Relaxed structures: SnSi2Ge3

Biaxial strain was applied to SnSi2Ge3 in the (001) plane. Positive strain is tensile. Indices refer to the conventional cell of the ordered crystal (Cm). The atoms and the rest of the lattice relaxed, so that the only stress is the imposed one.

SnSi2Ge3 (Cm), relaxed in r2SCAN (our DFT code):
{"group": "Cm", "cell": {"a": 13.434, "b": 4.052, "c": 5.742, "beta": 115.15}, "sites": [["Ge", "2a", 0.169, 0.5, 0.1984], ["Ge", "2a", 0.3425, 0, 0.823], ["Ge", "2a", 0.4973, 0, 0.2536], ["Si", "2a", 0.3374, 0.5, 0.5835], ["Si", "2a", 0.489, 0.5, 0.4798], ["Sn", "2a", 0.1649, 0, 0.9117]]}

SnSi2Ge3 (Cm), relaxed in rVV10 (VASP):
{"group": "Cm", "cell": {"a": 13.715, "b": 4.137, "c": 5.863, "beta": 115.09}, "sites": [["Ge", "2a", 0.1697, 0.5, 0.1992], ["Ge", "2a", 0.3424, 0, 0.8212], ["Ge", "2a", 0.4971, 0, 0.2557], ["Si", "2a", 0.3384, 0.5, 0.5828], ["Si", "2a", 0.4882, 0.5, 0.4812], ["Sn", "2a", 0.1642, 0, 0.9099]]}

SnSi2Ge3 (Cm), relaxed in HSE06 (our DFT code):
{"group": "Cm", "cell": {"a": 13.441, "b": 4.05, "c": 5.751, "beta": 115.17}, "sites": [["Ge", "2a", 0.169, 0.5, 0.1978], ["Ge", "2a", 0.3423, 0, 0.8231], ["Ge", "2a", 0.4973, 0, 0.2537], ["Si", "2a", 0.3374, 0.5, 0.5834], ["Si", "2a", 0.4892, 0.5, 0.4806], ["Sn", "2a", 0.1648, 0, 0.9114]]}

SnSi2Ge3 (Cm), -2% biaxial strain in the (001) plane, relaxed in r2SCAN (our DFT code):
{"group": "Cm", "cell": {"a": 13.166, "b": 3.971, "c": 5.796, "beta": 114.82}, "sites": [["Ge", "2a", 0.0035, 0.5, 0.748], ["Ge", "2a", 0.1568, 0.5, 0.1758], ["Ge", "2a", 0.3302, 0, 0.8003], ["Si", "2a", 0.0106, 0, 0.5204], ["Si", "2a", 0.1629, 0, 0.416], ["Sn", "2a", 0.3361, 0.5, 0.0895]]}

SnSi2Ge3 (Cm), -2% biaxial strain in the (001) plane, relaxed in PBEsol (our DFT code):
{"group": "Cm", "cell": {"a": 13.141, "b": 3.967, "c": 5.79, "beta": 114.8}, "sites": [["Ge", "2a", 0.1699, 0.5, 0.1997], ["Ge", "2a", 0.3434, 0, 0.8241], ["Ge", "2a", 0.4964, 0, 0.2523], ["Si", "2a", 0.3372, 0.5, 0.5843], ["Si", "2a", 0.4894, 0.5, 0.4797], ["Sn", "2a", 0.1638, 0, 0.91]]}

SnSi2Ge3 (Cm), -2% biaxial strain in the (001) plane, relaxed in rVV10 (VASP):
{"group": "Cm", "cell": {"a": 13.441, "b": 4.054, "c": 5.92, "beta": 114.77}, "sites": [["Ge", "2a", 0.0037, 0.5, 0.7459], ["Ge", "2a", 0.157, 0.5, 0.1776], ["Ge", "2a", 0.3295, 0, 0.7997], ["Si", "2a", 0.0113, 0, 0.519], ["Si", "2a", 0.1619, 0, 0.4167], ["Sn", "2a", 0.3367, 0.5, 0.0912]]}

SnSi2Ge3 (Cm), -2% biaxial strain in the (001) plane, relaxed in HSE06 (our DFT code):
{"group": "Cm", "cell": {"a": 13.173, "b": 3.969, "c": 5.805, "beta": 114.84}, "sites": [["Ge", "2a", 0.0035, 0.5, 0.7478], ["Ge", "2a", 0.1569, 0.5, 0.1757], ["Ge", "2a", 0.3301, 0, 0.8009], ["Si", "2a", 0.0104, 0, 0.5195], ["Si", "2a", 0.1629, 0, 0.4162], ["Sn", "2a", 0.3362, 0.5, 0.0899]]}

SnSi2Ge3 (Cm), -1% biaxial strain in the (001) plane, relaxed in r2SCAN (our DFT code):
{"group": "Cm", "cell": {"a": 13.3, "b": 4.011, "c": 5.769, "beta": 114.99}, "sites": [["Ge", "2a", 0.0031, 0.5, 0.7471], ["Ge", "2a", 0.1571, 0.5, 0.1764], ["Ge", "2a", 0.3306, 0, 0.801], ["Si", "2a", 0.0108, 0, 0.5203], ["Si", "2a", 0.1627, 0, 0.4163], ["Sn", "2a", 0.3355, 0.5, 0.0889]]}

SnSi2Ge3 (Cm), -1% biaxial strain in the (001) plane, relaxed in PBEsol (our DFT code):
{"group": "Cm", "cell": {"a": 13.275, "b": 4.007, "c": 5.76, "beta": 114.98}, "sites": [["Ge", "2a", 0.0032, 0.5, 0.7468], ["Ge", "2a", 0.157, 0.5, 0.1766], ["Ge", "2a", 0.3306, 0, 0.801], ["Si", "2a", 0.0109, 0, 0.5203], ["Si", "2a", 0.1627, 0, 0.416], ["Sn", "2a", 0.3356, 0.5, 0.0894]]}

SnSi2Ge3 (Cm), -1% biaxial strain in the (001) plane, relaxed in rVV10 (VASP):
{"group": "Cm", "cell": {"a": 13.578, "b": 4.095, "c": 5.892, "beta": 114.94}, "sites": [["Ge", "2a", 0.1701, 0.5, 0.1998], ["Ge", "2a", 0.3427, 0, 0.8218], ["Ge", "2a", 0.4967, 0, 0.2549], ["Si", "2a", 0.3382, 0.5, 0.5831], ["Si", "2a", 0.4885, 0.5, 0.4811], ["Sn", "2a", 0.1638, 0, 0.9094]]}

SnSi2Ge3 (Cm), -1% biaxial strain in the (001) plane, relaxed in HSE06 (our DFT code):
{"group": "Cm", "cell": {"a": 13.307, "b": 4.01, "c": 5.777, "beta": 115.01}, "sites": [["Ge", "2a", 0.1694, 0.5, 0.1985], ["Ge", "2a", 0.3427, 0, 0.8237], ["Ge", "2a", 0.4969, 0, 0.253], ["Si", "2a", 0.3373, 0.5, 0.5836], ["Si", "2a", 0.4894, 0.5, 0.4805], ["Sn", "2a", 0.1644, 0, 0.9108]]}

SnSi2Ge3 (Cm), +1% biaxial strain in the (001) plane, relaxed in r2SCAN (our DFT code):
{"group": "Cm", "cell": {"a": 13.498, "b": 4.092, "c": 5.716, "beta": 114.66}, "sites": [["Ge", "2a", 0.1686, 0.5, 0.1394], ["Ge", "2a", 0.3422, 0, 0.8621], ["Ge", "2a", 0.4976, 0, 0.7408], ["Si", "2a", 0.3375, 0.5, 0.0918], ["Si", "2a", 0.4888, 0.5, 0.4976], ["Sn", "2a", 0.1653, 0, 0.4183]]}

SnSi2Ge3 (Cm), +1% biaxial strain in the (001) plane, relaxed in PBEsol (our DFT code):
{"group": "Cm", "cell": {"a": 13.472, "b": 4.088, "c": 5.7, "beta": 114.63}, "sites": [["Ge", "2a", 0.1686, 0.5, 0.1394], ["Ge", "2a", 0.3423, 0, 0.8626], ["Ge", "2a", 0.4976, 0, 0.7402], ["Si", "2a", 0.3376, 0.5, 0.0917], ["Si", "2a", 0.4887, 0.5, 0.4975], ["Sn", "2a", 0.1653, 0, 0.4187]]}

SnSi2Ge3 (Cm), +1% biaxial strain in the (001) plane, relaxed in rVV10 (VASP):
{"group": "Cm", "cell": {"a": 13.791, "b": 4.178, "c": 5.836, "beta": 114.7}, "sites": [["Ge", "2a", 0.1694, 0.5, 0.1401], ["Ge", "2a", 0.3421, 0, 0.8637], ["Ge", "2a", 0.4974, 0, 0.7383], ["Si", "2a", 0.3385, 0.5, 0.0944], ["Si", "2a", 0.488, 0.5, 0.4947], ["Sn", "2a", 0.1646, 0, 0.4188]]}

SnSi2Ge3 (Cm), +1% biaxial strain in the (001) plane, relaxed in HSE06 (our DFT code):
{"group": "Cm", "cell": {"a": 13.505, "b": 4.091, "c": 5.725, "beta": 114.69}, "sites": [["Ge", "2a", 0.1686, 0.5, 0.14], ["Ge", "2a", 0.342, 0, 0.8615], ["Ge", "2a", 0.4976, 0, 0.7407], ["Si", "2a", 0.3376, 0.5, 0.092], ["Si", "2a", 0.489, 0.5, 0.4973], ["Sn", "2a", 0.1652, 0, 0.4185]]}

SnSi2Ge3 (Cm), +2% biaxial strain in the (001) plane, relaxed in r2SCAN (our DFT code):
{"group": "Cm", "cell": {"a": 13.537, "b": 4.133, "c": 5.691, "beta": 113.94}, "sites": [["Ge", "2a", 0.1683, 0.5, 0.1394], ["Ge", "2a", 0.342, 0, 0.8621], ["Ge", "2a", 0.4979, 0, 0.7407], ["Si", "2a", 0.3376, 0.5, 0.0922], ["Si", "2a", 0.4886, 0.5, 0.4971], ["Sn", "2a", 0.1656, 0, 0.4185]]}

SnSi2Ge3 (Cm), +2% biaxial strain in the (001) plane, relaxed in PBEsol (our DFT code):
{"group": "Cm", "cell": {"a": 13.507, "b": 4.129, "c": 5.669, "beta": 113.87}, "sites": [["Ge", "2a", 0.1682, 0.5, 0.1392], ["Ge", "2a", 0.342, 0, 0.8626], ["Ge", "2a", 0.4979, 0, 0.7401], ["Si", "2a", 0.3377, 0.5, 0.0922], ["Si", "2a", 0.4885, 0.5, 0.497], ["Sn", "2a", 0.1657, 0, 0.419]]}

SnSi2Ge3 (Cm), +2% biaxial strain in the (001) plane, relaxed in rVV10 (VASP):
{"group": "Cm", "cell": {"a": 13.82, "b": 4.219, "c": 5.806, "beta": 113.92}, "sites": [["Ge", "2a", 0.169, 0.5, 0.1401], ["Ge", "2a", 0.3418, 0, 0.8637], ["Ge", "2a", 0.4978, 0, 0.7381], ["Si", "2a", 0.3387, 0.5, 0.0949], ["Si", "2a", 0.4877, 0.5, 0.4942], ["Sn", "2a", 0.165, 0, 0.4191]]}

SnSi2Ge3 (Cm), +2% biaxial strain in the (001) plane, relaxed in HSE06 (our DFT code):
{"group": "Cm", "cell": {"a": 13.543, "b": 4.131, "c": 5.7, "beta": 113.96}, "sites": [["Ge", "2a", 0.1683, 0.5, 0.14], ["Ge", "2a", 0.3417, 0, 0.8615], ["Ge", "2a", 0.4979, 0, 0.7407], ["Si", "2a", 0.3377, 0.5, 0.0924], ["Si", "2a", 0.4888, 0.5, 0.4968], ["Sn", "2a", 0.1656, 0, 0.4187]]}

SnSi2Ge3 (Cm), +2% biaxial strain in the (001) plane, other dimensions held, relaxed in r2SCAN (our DFT code):
{"group": "Cm", "cell": {"a": 13.571, "b": 4.133, "c": 5.763, "beta": 114.4}, "sites": [["Ge", "2a", 0.1685, 0.5, 0.1398], ["Ge", "2a", 0.342, 0, 0.862], ["Ge", "2a", 0.4977, 0, 0.7408], ["Si", "2a", 0.3376, 0.5, 0.0923], ["Si", "2a", 0.4887, 0.5, 0.4972], ["Sn", "2a", 0.1655, 0, 0.4179]]}

SnSi2Ge3 (Cm), +2% biaxial strain in the (001) plane, other dimensions held, relaxed in PBEsol (our DFT code):
{"group": "Cm", "cell": {"a": 13.547, "b": 4.129, "c": 5.75, "beta": 114.4}, "sites": [["Ge", "2a", 0.1684, 0.5, 0.1397], ["Ge", "2a", 0.342, 0, 0.8625], ["Ge", "2a", 0.4977, 0, 0.7401], ["Si", "2a", 0.3377, 0.5, 0.0922], ["Si", "2a", 0.4886, 0.5, 0.4971], ["Sn", "2a", 0.1655, 0, 0.4183]]}

SnSi2Ge3 (Cm), +2% biaxial strain in the (001) plane, other dimensions held, relaxed in rVV10 (VASP):
{"group": "Cm", "cell": {"a": 13.867, "b": 4.219, "c": 5.885, "beta": 114.45}, "sites": [["Ge", "2a", 0.1692, 0.5, 0.1403], ["Ge", "2a", 0.3418, 0, 0.8637], ["Ge", "2a", 0.4975, 0, 0.7381], ["Si", "2a", 0.3388, 0.5, 0.095], ["Si", "2a", 0.4879, 0.5, 0.4943], ["Sn", "2a", 0.1648, 0, 0.4186]]}

SnSi2Ge3 (Cm), +2% biaxial strain in the (001) plane, other dimensions held, relaxed in HSE06 (our DFT code):
{"group": "Cm", "cell": {"a": 13.579, "b": 4.131, "c": 5.772, "beta": 114.43}, "sites": [["Ge", "2a", 0.1685, 0.5, 0.1404], ["Ge", "2a", 0.3418, 0, 0.8614], ["Ge", "2a", 0.4977, 0, 0.7407], ["Si", "2a", 0.3377, 0.5, 0.0924], ["Si", "2a", 0.4889, 0.5, 0.4969], ["Sn", "2a", 0.1654, 0, 0.4181]]}
